Orthorhombic Ca3LaTe4 from first principles

Ca3LaTe4 was built from Sr3LaSe4 (Cmmm) by replacing Sr by Ca, then replacing Se by Te.

The geometry is from r2SCAN (VASP, 450 eV cutoff) under symmetry constraints. Values from PBEsol (VASP) and the machine-learned potential PET-OMAD-S follow a separate relaxation.

Computing times, on virtual CPUs of a shared Intel Xeon server
Method | k-points | One run
r2SCAN (VASP) | 6×6×9 | not given
r2SCAN (GPAW) | 6×6×9 | 9.1 min on 8 CPUs
PBEsol (VASP) | 6×6×9 | not given
r2SCAN-L (VASP) | 6×6×9 | not given
LAK (VASP) | 6×6×9 | not given
HSE06 (VASP) | 6×6×8 | not given
PET-OMAD-S | n/a | under 1 s on 1 CPU
One run is the wall time to compute the 8-atom cell from scratch, at fixed geometry with those k-points, plus any analysis of its bands, orbitals and charges, which differs between methods. HSE06 (VASP) takes its exact exchange from every second k-point along each axis.

The density of states is a broadened average over interpolated bands, and can be 20% or more from the value at the Fermi level itself.

The crystal is orthorhombic, Cmmm (No. 65), with a = 9.089 Å, b = 12.829 Å, c = 4.513 Å. Its sites are Te 4h (0.244, 0, 1/2), 4i (0, 0.2476, 0); Ca 2a (0, 0, 0), 4f (1/4, 1/4, 1/2); La 2b (0, 1/2, 0).

Formation energy (eV/atom): r2SCAN gives −1.870, PBEsol gives −1.614, PET-OMAD-S gives −1.568
Volume per atom (Å³): r2SCAN gives 32.89, PBEsol gives 31.44, PET-OMAD-S gives 31.54
Bulk modulus (GPa): PET-OMAD-S gives 42
Density of states at E_F (states/eV per atom): r2SCAN gives 0.31, PBEsol gives 0.29

It has no band gap in r2SCAN, and the states at the Fermi level are mainly La d and Ca d. It has none in HSE06 either.

At 0 K, PET-OMAD-S finds no imaginary vibration in a supercell of 16 atoms.